Relaxed structures: Ti5Te4

In Ti5Te4, one Te atom in 12 was replaced by S, Cl or Br. All runs used one cell of 27 atoms, in which the atoms and the lattice relaxed.

S substituting for Te in Ti5Te4 (I4/m), 1 in 12, relaxed in r2SCAN:
27
Lattice="5.0573 5.1031 -5.5854 5.0573 5.1031 5.5854 5.0434 -5.089 -5.5854" pbc="T T T"
Te 7.28 -0.596 -7.447
Ti 10.091 0.019 -7.447
Te 9.479 2.855 -7.447
Ti 11.411 1.914 -5.668
Ti 8.268 1.19 -5.576
Te 5.686 2.292 -5.571
Te 12.358 4.493 -5.616
Ti 5.067 5.103 -5.583
Te 7.301 -0.61 -3.693
Te 9.526 2.86 -3.725
Ti 3.799 3.178 -3.728
Ti 13.325 6.293 -3.733
Ti 6.354 -3.189 -3.641
Ti 6.948 3.993 -3.586
Ti 1.859 -1.182 -1.862
Ti 8.255 1.236 -1.862
Ti 11.391 1.921 -1.862
Te 5.658 2.262 -1.862
S 7.535 5.767 -1.862
Ti 8.756 8.091 -1.862
Ti 6.948 3.993 -0.137
Te 2.839 0.605 0.029
Te 9.526 2.86 0.002
Ti 3.799 3.178 0.005
Te 5.686 2.292 1.847
Te 7.897 5.708 1.833
Ti 5.067 5.103 1.86

S substituting for Te in Ti5Te4 (I4/m), 1 in 12, relaxed in PBEsol:
27
Lattice="5.0329 4.9837 -5.4423 5.0329 4.9837 5.4423 5.0448 -4.9955 -5.4423" pbc="T T T"
Te 7.257 -0.563 -7.256
Ti 10.069 -0.006 -7.256
Te 9.498 2.828 -7.256
Ti 11.382 1.84 -5.516
Te 12.307 4.403 -5.468
Ti 8.215 1.234 -5.427
Te 5.623 2.172 -5.427
Ti 6.349 -3.144 -3.554
Te 7.274 -0.581 -3.602
Te 9.545 2.835 -3.629
Ti 3.776 3.105 -3.631
Ti 13.248 6.217 -3.643
Ti 6.948 3.804 -3.505
Ti 1.888 -1.245 -1.814
Ti 8.205 1.27 -1.814
Ti 11.37 1.849 -1.814
Te 5.596 2.142 -1.814
S 7.509 5.585 -1.814
Ti 8.714 7.907 -1.814
Ti 6.948 3.804 -0.123
Ti 0.01 0.001 -0.006
Te 2.844 0.55 0.027
Te 9.545 2.835 0
Ti 3.776 3.105 0.002
Te 5.623 2.172 1.799
Ti 5.043 4.984 1.82
Te 7.876 5.533 1.787

Cl substituting for Te in Ti5Te4 (I4/m), 1 in 12, relaxed in r2SCAN:
27
Lattice="5.0824 5.058 -5.585 5.0824 5.058 5.585 5.0864 -5.0619 -5.585" pbc="T T T"
Te 7.368 -0.609 -7.447
Te 9.571 2.831 -7.447
Ti 8.289 1.234 -5.581
Ti 11.444 1.873 -5.64
Te 5.678 2.204 -5.616
Te 12.433 4.456 -5.596
Ti 6.967 3.82 -3.756
Ti 6.361 -3.185 -3.669
Te 7.35 -0.602 -3.713
Te 9.582 2.842 -3.73
Ti 3.87 3.176 -3.738
Ti 13.371 6.292 -3.728
Ti 1.897 -1.219 -1.862
Ti 8.289 1.247 -1.862
Ti 11.424 1.881 -1.862
Te 5.709 2.248 -1.862
Ti 5.098 5.067 -1.862
Cl 7.652 5.722 -1.862
Ti 8.849 8.136 -1.862
Te 2.849 0.604 0.024
Te 9.582 2.842 0.007
Ti 3.87 3.176 0.014
Ti 6.967 3.82 0.033
Te 7.931 5.662 1.838
Te 5.678 2.204 1.892
Ti 5.093 5.052 1.877
Ti 5.093 5.052 5.57

Cl substituting for Te in Ti5Te4 (I4/m), 1 in 12, relaxed in PBEsol:
27
Lattice="5.0345 4.9933 -5.4415 5.0345 4.9933 5.4415 5.0409 -4.9996 -5.4415" pbc="T T T"
Te 7.267 -0.567 -7.255
Te 9.514 2.828 -7.255
Ti 11.371 1.854 -5.492
Te 5.607 2.155 -5.455
Te 12.294 4.428 -5.456
Ti 8.204 1.254 -5.433
Ti 6.336 -3.139 -3.577
Te 7.259 -0.565 -3.613
Te 9.533 2.841 -3.631
Ti 3.788 3.118 -3.639
Ti 6.92 3.749 -3.605
Ti 13.239 6.247 -3.636
Ti 1.896 -1.249 -1.814
Ti 8.197 1.279 -1.814
Ti 11.36 1.861 -1.814
Te 5.603 2.163 -1.814
Ti 5.044 4.995 -1.814
Cl 7.58 5.617 -1.814
Ti 8.74 8.007 -1.814
Ti 0.01 -0.002 -0.012
Te 2.85 0.554 0.025
Te 9.533 2.841 0.003
Ti 3.788 3.118 0.012
Ti 6.92 3.749 -0.022
Te 5.607 2.155 1.827
Ti 5.044 4.991 1.825
Te 7.884 5.548 1.789

Br substituting for Te in Ti5Te4 (I4/m), 1 in 12, relaxed in r2SCAN:
27
Lattice="5.0966 5.0616 -5.6059 5.0966 5.0616 5.6059 5.101 -5.0659 -5.6059" pbc="T T T"
Te 7.389 -0.614 -7.475
Te 9.595 2.827 -7.475
Ti 8.303 1.237 -5.603
Ti 11.441 1.872 -5.633
Te 5.697 2.211 -5.629
Te 12.467 4.454 -5.612
Ti 3.885 3.182 -3.751
Ti 6.985 3.815 -3.773
Ti 6.344 -3.19 -3.71
Te 7.37 -0.608 -3.731
Te 9.595 2.837 -3.742
Ti 13.399 6.299 -3.74
Ti 1.901 -1.228 -1.869
Ti 8.303 1.243 -1.869
Ti 11.435 1.883 -1.869
Te 5.721 2.248 -1.869
Ti 5.108 5.067 -1.869
Br 7.809 5.693 -1.869
Ti 8.928 8.203 -1.869
Te 2.841 0.608 0.013
Te 9.595 2.837 0.005
Ti 3.885 3.182 0.014
Ti 6.985 3.815 0.036
Te 5.697 2.211 1.891
Ti 5.102 5.058 1.882
Te 7.937 5.67 1.855
Ti 5.102 5.058 5.593

Br substituting for Te in Ti5Te4 (I4/m), 1 in 12, relaxed in PBEsol:
27
Lattice="5.0379 5.0089 -5.4613 5.0379 5.0089 5.4613 5.0407 -5.0117 -5.4613" pbc="T T T"
Te 7.264 -0.568 -7.282
Te 9.518 2.828 -7.282
Ti 8.198 1.26 -5.458
Ti 11.357 1.869 -5.487
Te 5.605 2.169 -5.474
Te 12.291 4.446 -5.47
Ti 3.786 3.131 -3.652
Ti 6.319 -3.14 -3.615
Te 7.253 -0.562 -3.633
Te 9.524 2.839 -3.645
Ti 6.92 3.75 -3.641
Ti 13.236 6.269 -3.644
Ti 1.894 -1.257 -1.82
Ti 8.194 1.276 -1.82
Ti 11.351 1.875 -1.82
Te 5.605 2.182 -1.82
Ti 5.045 5.009 -1.82
Br 7.733 5.603 -1.82
Ti 8.778 8.089 -1.82
Te 2.841 0.56 0.013
Te 9.524 2.839 0.004
Ti 3.786 3.131 0.011
Ti 6.92 3.75 0
Te 5.605 2.169 1.833
Ti 5.043 5.007 1.83
Te 7.879 5.569 1.807
Ti 5.043 5.007 5.452
